Relaxed structures: GeO2

In GeO2, one O atom in 16 was replaced by P or Se. All runs used one cell of 24 atoms, in which the atoms and the lattice relaxed.

GeO2 (P41212), relaxed in r2SCAN+rVV10:
{"group": "P4_12_12", "cell": {"a": 4.895, "c": 7.004}, "sites": [["Ge", "4a", 0.167, 0.167, 0], ["O", "8b", 0.181, 0.7764, 0.4622]]}

P substituting for O in GeO2 (P41212), 1 in 16, spin-polarized, relaxed in HSE06:
24
Lattice="-5.3267 5.1185 0.0993 -5.3157 -5.1084 0.0847 5.1875 0.0056 7.1991" pbc="T T T"
O -3.968 -0.683 0.359
O -9.53 -0.76 0.548
O -3.752 -3.267 1.365
O -4.06 1.813 1.595
Ge -3.55 -1.582 1.805
Ge -3.777 3.506 1.916
O -1.814 -1.372 2.112
O -7.396 -1.385 2.328
O 0.702 -1.116 3.254
Ge -0.997 -0.936 3.589
Ge -6.596 -0.948 3.818
P -4.335 -1.152 3.91
O -1.312 0.738 3.996
O -7.001 0.725 4.165
O -1.401 -1.808 5.044
O -1.852 3.241 5.119
Ge -1.79 -3.44 5.511
Ge -1.81 1.538 5.468
O -3.46 1.142 5.865
O 1.874 1.643 5.985
O -0.766 -3.904 6.832
O -0.788 1.165 6.822
Ge -4.416 0.926 7.3
Ge 0.886 1.007 7.267

P substituting for O in GeO2 (P41212), 1 in 16, spin-polarized, relaxed in PBEsol:
24
Lattice="-5.2493 5.0247 0.1032 -5.2039 -4.9783 0.0747 5.0981 -0.0023 7.1269" pbc="T T T"
O -3.939 -0.766 0.305
O -4.173 4.159 0.388
O -3.63 -3.294 1.402
O -3.954 1.685 1.632
Ge -3.462 -1.576 1.807
Ge -3.683 3.408 1.894
O -1.7 -1.334 2.043
O -7.169 -1.325 2.236
O 0.782 -1.065 3.263
Ge -0.937 -0.862 3.553
Ge -6.42 -0.851 3.759
P -4.169 -1.124 3.937
O -1.253 0.842 3.908
O -6.814 0.856 4.04
O -1.365 -1.646 5.074
O -1.859 3.294 5.118
Ge -1.819 1.567 5.413
Ge -1.771 -3.317 5.452
O -3.509 1.166 5.72
O 1.735 1.595 5.842
O -0.839 -3.83 6.841
O -0.885 1.134 6.83
Ge -4.38 0.893 7.222
Ge 0.823 0.939 7.194

P substituting for O in GeO2 (P41212), 1 in 16, spin-polarized, relaxed in r2SCAN:
24
Lattice="-5.2707 5.0237 0.1004 -5.2363 -4.989 0.0749 5.1255 0.0014 7.0935" pbc="T T T"
O -3.96 -0.763 0.318
O -4.184 4.168 0.393
O -3.658 -3.296 1.389
O -3.98 1.693 1.619
Ge -3.478 -1.592 1.794
Ge -3.707 3.403 1.883
O -1.734 -1.338 2.05
O -7.239 -1.331 2.233
O 0.759 -1.067 3.229
Ge -0.946 -0.864 3.537
Ge -6.473 -0.852 3.732
P -4.235 -1.135 3.894
O -1.267 0.825 3.901
O -6.864 0.839 4.029
O -1.366 -1.669 5.037
O -1.86 3.287 5.075
Ge -1.776 -3.322 5.431
Ge -1.818 1.574 5.389
O -3.489 1.18 5.722
O 1.786 1.581 5.849
O -0.811 -3.837 6.783
O -0.851 1.149 6.774
Ge -4.391 0.883 7.184
Ge 0.837 0.936 7.162

P substituting for O in GeO2 (P41212), 1 in 16, spin-polarized, relaxed in r2SCAN+rVV10:
24
Lattice="-5.2186 4.9533 0.098 -5.1542 -4.8872 0.0608 5.0693 -0.0056 6.9793" pbc="T T T"
O -3.95 -0.821 0.287
O -4.154 4.038 0.336
O -3.58 -3.309 1.397
O -3.908 1.607 1.62
Ge -3.404 -1.598 1.773
Ge -3.639 3.324 1.842
O -1.659 -1.304 1.985
O -7.087 -1.281 2.133
O 0.81 -1.033 3.194
Ge -0.895 -0.805 3.479
Ge -6.35 -0.763 3.634
O -1.51 -4.018 3.804
O -1.222 0.89 3.812
P -4.134 -1.1 3.863
O -1.33 -1.565 5.001
O -1.85 3.324 5.011
Ge -1.755 -3.228 5.339
Ge -1.82 1.607 5.3
O -3.505 1.226 5.584
O 1.711 1.517 5.707
O -0.841 -3.78 6.712
O -0.899 1.138 6.704
Ge 0.793 0.874 7.044
Ge -4.362 0.858 7.057

Se substituting for O in GeO2 (P41212), 1 in 16, relaxed in HSE06:
24
Lattice="-5.3405 5.134 0.1137 -5.3298 -5.1241 0.08 5.1941 0.0194 7.2628" pbc="T T T"
Ge -4.302 1.022 0.095
O -4.024 -0.674 0.398
O -9.575 -0.75 0.575
O -3.697 -3.273 1.319
O -4.068 1.839 1.616
Ge -3.545 -1.601 1.797
Ge -3.808 3.53 1.945
O -1.835 -1.34 2.145
O -7.442 -1.354 2.367
O 0.682 -1.126 3.275
Ge -1.01 -0.919 3.624
Se -4.396 -1.253 3.913
Ge -6.679 -0.946 3.876
O -1.288 0.753 4.048
O -1.705 -4.409 4.123
O -1.447 -1.804 5.061
O -1.913 3.253 5.174
Ge -1.798 1.547 5.516
Ge -1.789 -3.438 5.56
O -3.426 1.096 5.927
O 1.918 1.646 6.1
O -0.724 -3.866 6.86
O -0.768 1.224 6.876
Ge -4.4 0.94 7.351

Se substituting for O in GeO2 (P41212), 1 in 16, relaxed in PBEsol:
24
Lattice="-5.2546 5.0435 0.1165 -5.2306 -5.0195 0.0745 5.1052 0.0182 7.2258" pbc="T T T"
Ge -4.268 0.961 0.096
O -3.966 -0.757 0.343
O -4.181 4.199 0.423
O -3.606 -3.311 1.375
O -3.972 1.719 1.654
Ge -3.451 -1.606 1.797
Ge -3.715 3.437 1.929
O -1.714 -1.335 2.094
O -7.228 -1.328 2.3
O 0.758 -1.075 3.294
Ge -0.957 -0.862 3.611
Ge -6.523 -0.873 3.841
Se -4.237 -1.192 3.927
O -1.63 -4.214 4.024
O -1.245 0.837 3.988
O -1.413 -1.668 5.11
O -1.883 3.297 5.2
Ge -1.784 -3.338 5.532
Ge -1.801 1.564 5.492
O -3.476 1.148 5.828
O 1.776 1.613 5.989
O -0.809 -3.815 6.904
O -0.86 1.167 6.916
Ge -4.363 0.907 7.314

Se substituting for O in GeO2 (P41212), 1 in 16, relaxed in r2SCAN:
24
Lattice="-5.2756 5.0435 0.1124 -5.2597 -5.0281 0.0749 5.1311 0.0194 7.177" pbc="T T T"
Ge -4.283 0.955 0.096
O -3.992 -0.751 0.358
O -4.188 4.209 0.423
O -3.633 -3.309 1.358
O -3.997 1.73 1.637
Ge -3.47 -1.619 1.786
Ge -3.733 3.434 1.913
O -1.75 -1.34 2.094
O -7.289 -1.333 2.289
O 0.737 -1.072 3.254
Ge -0.964 -0.864 3.585
Ge -6.564 -0.874 3.807
Se -4.292 -1.207 3.896
O -1.65 -4.23 4.005
O -1.265 0.819 3.965
O -1.409 -1.69 5.064
O -1.891 3.29 5.147
Ge -1.786 -3.342 5.498
Ge -1.804 1.571 5.452
O -3.46 1.156 5.81
O 1.827 1.597 5.981
O -0.782 -3.825 6.834
O -0.828 1.182 6.841
Ge -4.375 0.896 7.261

Se substituting for O in GeO2 (P41212), 1 in 16, relaxed in r2SCAN+rVV10:
24
Lattice="-5.21 4.9723 0.107 -5.1811 -4.9433 0.0644 5.0698 0.0164 7.0689" pbc="T T T"
Ge -4.265 0.892 0.091
O -3.972 -0.816 0.331
O -4.134 4.084 0.357
O -3.571 -3.334 1.383
O -3.919 1.645 1.633
Ge -3.392 -1.634 1.767
Ge -3.654 3.355 1.866
O -1.668 -1.329 2.034
O -7.127 -1.307 2.194
O 0.789 -1.035 3.217
Ge -0.913 -0.816 3.531
Ge -6.438 -0.803 3.714
O -1.575 -4.08 3.884
Se -4.181 -1.155 3.864
O -1.232 0.873 3.878
O -1.371 -1.601 5.033
O -1.86 3.323 5.087
Ge -1.774 -3.263 5.413
Ge -1.804 1.6 5.367
O -3.479 1.224 5.683
O 1.745 1.528 5.838
O -0.826 -3.784 6.776
O -0.879 1.154 6.776
Ge -4.344 0.867 7.145
